Relaxed structures: Ga2SiS

The amount of Sb in Ga2SiS was varied, by putting it in place of one Si atom in cells of 64, 40 and 16 atoms. In each cell the atoms and the lattice relaxed.

Ga2SiS (I-42d), relaxed in vdW-DF3-opt1 (Quantum ESPRESSO):
{"group": "I-42d", "cell": {"a": 5.533, "c": 11.23}, "sites": [["Ga", "8d", 0.2397, 0.75, 0.125], ["S", "4b", 0, 0, 0.5], ["Si", "4a", 0, 0, 0]]}

Ga2SiS (I-42d), relaxed in r2SCAN+SOC (our DFT code):
{"group": "I-42d", "cell": {"a": 5.535, "c": 11.236}, "sites": [["Ga", "8d", 0.2392, 0.75, 0.125], ["S", "4b", 0, 0, 0.5], ["Si", "4a", 0, 0, 0]]}

Sb substituting for Si in Ga2SiS (I-42d), 6.25% Sb, relaxed in r2SCAN (our DFT code):
{"group": "P-4", "cell": {"a": 11.116, "c": 11.29}, "sites": [["Ga", "4h", 0.1189, 0.3762, 0.3746], ["Ga", "4h", 0.125, 0.6292, 0.1231], ["Ga", "4h", 0.125, 0.1304, 0.1237], ["Ga", "4h", 0.1257, 0.6175, 0.6248], ["Ga", "4h", 0.1315, 0.864, 0.3643], ["Ga", "4h", 0.1317, 0.3762, 0.8759], ["Ga", "4h", 0.3697, 0.6252, 0.8752], ["Ga", "4h", 0.3767, 0.3815, 0.626], ["S", "1a", 0, 0, 0], ["S", "1c", 0.5, 0.5, 0], ["S", "2g", 0, 0.5, 0.9985], ["S", "4h", 0.0001, 0.7477, 0.7513], ["S", "4h", 0.2495, 0.4999, 0.2497], ["S", "4h", 0.2515, 0.2522, 0.4999], ["Sb", "1b", 0, 0, 0.5], ["Si", "1d", 0.5, 0.5, 0.5], ["Si", "2g", 0, 0.5, 0.4999], ["Si", "4h", 0.0014, 0.2525, 0.2469], ["Si", "4h", 0.2503, 0.7497, 0.0001], ["Si", "4h", 0.2511, 0.4999, 0.7504]]}

Sb substituting for Si in Ga2SiS (I-42d), 6.25% Sb, relaxed in PBEsol (our DFT code):
{"group": "P-4", "cell": {"a": 11.09, "c": 11.251}, "sites": [["Ga", "4h", 0.1202, 0.3763, 0.3747], ["Ga", "4h", 0.125, 0.6282, 0.1231], ["Ga", "4h", 0.1253, 0.1291, 0.1237], ["Ga", "4h", 0.1257, 0.6187, 0.6249], ["Ga", "4h", 0.1306, 0.3761, 0.8758], ["Ga", "4h", 0.1321, 0.8636, 0.3642], ["Ga", "4h", 0.3707, 0.6251, 0.8752], ["Ga", "4h", 0.3766, 0.3804, 0.6259], ["S", "1a", 0, 0, 0], ["S", "1c", 0.5, 0.5, 0], ["S", "2g", 0, 0.5, 0.9985], ["S", "4h", 0.0003, 0.7477, 0.7514], ["S", "4h", 0.2495, 0.5, 0.2497], ["S", "4h", 0.2517, 0.2524, 0.4996], ["Sb", "1b", 0, 0, 0.5], ["Si", "1d", 0.5, 0.5, 0.5], ["Si", "2g", 0, 0.5, 0.5], ["Si", "4h", 0.0018, 0.2527, 0.2468], ["Si", "4h", 0.2503, 0.7497, 0], ["Si", "4h", 0.251, 0.4999, 0.7505]]}

Sb substituting for Si in Ga2SiS (I-42d), 6.25% Sb, relaxed in r2SCAN+SOC (our DFT code):
{"group": "P-4", "cell": {"a": 11.114, "c": 11.29}, "sites": [["Ga", "4h", 0.119, 0.3762, 0.3746], ["Ga", "4h", 0.125, 0.6292, 0.1231], ["Ga", "4h", 0.1251, 0.1304, 0.1238], ["Ga", "4h", 0.1257, 0.6175, 0.6248], ["Ga", "4h", 0.1315, 0.864, 0.3642], ["Ga", "4h", 0.1317, 0.3761, 0.8758], ["Ga", "4h", 0.3696, 0.6252, 0.8751], ["Ga", "4h", 0.3767, 0.3814, 0.626], ["S", "1a", 0, 0, 0], ["S", "1c", 0.5, 0.5, 0], ["S", "2g", 0, 0.5, 0.9985], ["S", "4h", 0.0002, 0.7477, 0.7513], ["S", "4h", 0.2495, 0.4999, 0.2497], ["S", "4h", 0.2515, 0.2522, 0.4999], ["Sb", "1b", 0, 0, 0.5], ["Si", "1d", 0.5, 0.5, 0.5], ["Si", "2g", 0, 0.5, 0.4999], ["Si", "4h", 0.0014, 0.2525, 0.247], ["Si", "4h", 0.2502, 0.7497, 0.0001], ["Si", "4h", 0.251, 0.5, 0.7504]]}

Sb substituting for Si in Ga2SiS (I-42d), 10% Sb, relaxed in r2SCAN (our DFT code):
{"group": "I-4", "cell": {"a": 12.439, "c": 11.334}, "sites": [["Ga", "8g", 0.0429, 0.1473, 0.8747], ["Ga", "8g", 0.0479, 0.6535, 0.6258], ["Ga", "8g", 0.056, 0.6593, 0.1138], ["Ga", "8g", 0.0563, 0.1512, 0.3756], ["Ga", "8g", 0.2467, 0.7471, 0.8723], ["S", "2b", 0, 0, 0.5], ["S", "2d", 0, 0.5, 0.75], ["S", "8g", 0.0987, 0.8029, 0.2492], ["S", "8g", 0.101, 0.2985, 0.9988], ["Sb", "2c", 0, 0.5, 0.25], ["Si", "2a", 0, 0, 0], ["Si", "8g", 0.0996, 0.2973, 0.503], ["Si", "8g", 0.1007, 0.7989, 0.7493]]}

Sb substituting for Si in Ga2SiS (I-42d), 10% Sb, relaxed in PBEsol (our DFT code):
{"group": "I-4", "cell": {"a": 12.41, "c": 11.282}, "sites": [["Ga", "8g", 0.0439, 0.1477, 0.8747], ["Ga", "8g", 0.0485, 0.6526, 0.6258], ["Ga", "8g", 0.0554, 0.1507, 0.3754], ["Ga", "8g", 0.056, 0.6599, 0.1137], ["Ga", "8g", 0.2475, 0.7476, 0.8724], ["S", "2b", 0, 0, 0.5], ["S", "2d", 0, 0.5, 0.75], ["S", "8g", 0.0988, 0.803, 0.2495], ["S", "8g", 0.1013, 0.2985, 0.9987], ["Sb", "2c", 0, 0.5, 0.25], ["Si", "2a", 0, 0, 0], ["Si", "8g", 0.0994, 0.297, 0.5031], ["Si", "8g", 0.1006, 0.7989, 0.7494]]}

Sb substituting for Si in Ga2SiS (I-42d), 10% Sb, relaxed in r2SCAN+SOC (our DFT code):
{"group": "I-4", "cell": {"a": 12.441, "c": 11.332}, "sites": [["Ga", "8g", 0.0429, 0.1472, 0.8747], ["Ga", "8g", 0.0479, 0.6535, 0.6258], ["Ga", "8g", 0.056, 0.6593, 0.1138], ["Ga", "8g", 0.0563, 0.1512, 0.3756], ["Ga", "8g", 0.2467, 0.7471, 0.8723], ["S", "2b", 0, 0, 0.5], ["S", "2d", 0, 0.5, 0.75], ["S", "8g", 0.0987, 0.8029, 0.2492], ["S", "8g", 0.101, 0.2985, 0.9988], ["Sb", "2c", 0, 0.5, 0.25], ["Si", "2a", 0, 0, 0], ["Si", "8g", 0.0996, 0.2973, 0.5029], ["Si", "8g", 0.1007, 0.7989, 0.7493]]}

Sb substituting for Si in Ga2SiS (I-42d), 25% Sb, relaxed in r2SCAN (our DFT code):
16
Lattice="-2.8235 2.775 5.7385 2.8235 -2.775 5.7385 5.6455 5.5484 0" pbc="T T T"
S 2.858 2.803 0.013
Sb 0 2.775 2.896
Si 5.646 2.774 2.873
Ga 4.234 4.082 4.275
Ga 1.523 1.303 4.43
Si 2.825 2.817 5.726
Si 2.819 8.281 5.726
S 5.61 5.519 5.752
Ga 4.28 1.501 7.068
Ga 7.012 4.046 7.068
Ga 1.506 4.174 7.182
Ga 4.138 6.924 7.182
S 0 2.775 8.586
S 5.646 2.774 8.595
Ga 4.234 4.241 10.013
Ga 1.299 1.471 10.169

Sb substituting for Si in Ga2SiS (I-42d), 25% Sb, relaxed in PBEsol (our DFT code):
16
Lattice="-2.808 2.775 5.7089 2.808 -2.775 5.7089 5.6209 5.5548 0" pbc="T T T"
Sb 0.001 2.776 2.874
Si 5.62 2.779 2.858
Ga 4.213 4.096 4.254
Ga 1.514 1.296 4.409
Si 2.808 2.821 5.698
S 5.58 5.525 5.718
S 0.044 5.582 5.718
Si 2.815 8.286 5.698
Ga 4.271 1.507 7.029
Ga 6.968 4.05 7.029
Ga 1.485 4.179 7.147
Ga 4.138 6.928 7.147
S 0.001 2.776 8.538
S 5.62 2.779 8.562
Ga 4.219 4.236 9.963
Ga 1.296 1.481 10.118

Sb substituting for Si in Ga2SiS (I-42d), 25% Sb, relaxed in vdW-DF3-opt1 (Quantum ESPRESSO):
16
Lattice="-2.8126 2.7903 5.7274 2.8126 -2.7903 5.7274 5.6284 5.5839 0" pbc="T T T"
Sb 0.001 2.791 2.879
Si 5.628 2.793 2.865
S 2.815 5.583 2.866
Ga 4.215 4.107 4.266
Ga 1.512 1.311 4.424
Si 2.809 2.837 5.719
S 5.583 5.55 5.734
S 0.047 5.617 5.734
Si 2.821 8.33 5.719
Ga 4.273 1.517 7.052
Ga 6.982 4.069 7.052
Ga 1.491 4.202 7.171
Ga 4.139 6.964 7.171
S 0.001 2.791 8.569
Ga 4.228 4.269 9.993
Ga 1.302 1.481 10.151

Sb substituting for Si in Ga2SiS (I-42d), 25% Sb, relaxed in r2SCAN+SOC (our DFT code):
16
Lattice="-2.8235 2.7722 5.7385 2.8235 -2.7722 5.7385 5.65 5.5474 0" pbc="T T T"
S 2.862 2.803 0.014
Sb 0.001 2.773 2.895
Si 5.649 2.774 2.875
Ga 4.235 4.081 4.276
Ga 1.524 1.301 4.43
Si 2.827 2.815 5.725
Si 2.824 8.279 5.725
S 5.613 5.518 5.753
Ga 4.283 1.501 7.067
Ga 7.016 4.048 7.067
Ga 1.51 4.172 7.183
Ga 4.141 6.922 7.183
S 0.001 2.773 8.585
S 5.649 2.774 8.594
Ga 4.24 4.24 10.014
Ga 1.301 1.473 10.169

Sb substituting for Si in Ga2SiS (I-42d), 25% Sb, relaxed in HSE06 (our DFT code):
16
Lattice="-2.8272 2.797 5.7476 2.8272 -2.797 5.7476 5.6452 5.5845 0" pbc="T T T"
Sb -0.002 2.795 2.884
Si 5.647 2.79 2.885
Ga 4.223 4.111 4.284
Ga 1.512 1.316 4.433
Si 2.818 2.83 5.742
Si 2.822 8.343 5.742
S 0.034 5.615 5.756
S 5.607 5.558 5.756
Ga 4.289 1.505 7.069
Ga 7.006 4.075 7.069
Ga 1.501 4.2 7.202
Ga 4.139 6.973 7.202
S -0.002 2.795 8.613
S 5.647 2.79 8.606
Ga 4.244 4.266 10.032
Ga 1.31 1.477 10.181
